Relaxed structures: Mg3ZnO4

One point defect at a time was put into Mg3ZnO4: O vacancy (next to 6 Mg); Mg vacancy; H interstitial. The perfect cell has 32 atoms. Its lattice was held, and the atoms relaxed.

A neutral O vacancy (next to 6 Mg) in Mg3ZnO4 (Pm-3m), 32-atom cell, relaxed in PBE (Quantum ESPRESSO):
{"group": "Im-3m", "cell": {"a": 8.552}, "sites": [["Mg", "12d", 0, 0.25, 0.5], ["Mg", "12e", 0, 0, 0.2523], ["O", "6b", 0, 0, 0.5], ["O", "24h", 0, 0.2506, 0.2506], ["Zn", "8c", 0.25, 0.25, 0.25]]}

A neutral Mg vacancy in Mg3ZnO4 (Pm-3m), 32-atom cell, spin-polarized, relaxed in PBE (Quantum ESPRESSO):
{"group": "I4/mmm", "cell": {"a": 8.552, "c": 8.552}, "sites": [["Mg", "2b", 0, 0, 0.5], ["Mg", "4c", 0, 0.5, 0], ["Mg", "16n", 0, 0.245, 0.2453], ["O", "4d", 0, 0.5, 0.25], ["O", "4e", 0, 0, 0.2653], ["O", "8f", 0.25, 0.25, 0.25], ["O", "8i", 0, 0.2634, 0], ["O", "8j", 0, 0.2512, 0.5], ["Zn", "8h", 0.2437, 0.2437, 0]]}

A neutral H interstitial in Mg3ZnO4 (Pm-3m), 32-atom cell, spin-polarized, relaxed in PBE (Quantum ESPRESSO):
{"group": "I4mm", "cell": {"a": 8.552, "c": 8.552}, "sites": [["H", "2a", 0, 0, 0.659], ["Mg", "8c", 0.2492, 0.2492, 0.5049], ["Mg", "8d", 0, 0.2551, 0.2519], ["Mg", "8d", 0, 0.2561, 0.7572], ["O", "2a", 0, 0, 0.2462], ["O", "2a", 0, 0, 0.7826], ["O", "4b", 0, 0.5, 0.2541], ["O", "8c", 0.2491, 0.2491, 0.7545], ["O", "8d", 0, 0.2506, 0.0056], ["O", "8d", 0, 0.254, 0.5036], ["Zn", "2a", 0, 0, 0.0162], ["Zn", "2a", 0, 0, 0.4684], ["Zn", "4b", 0, 0.5, 0.0041]]}
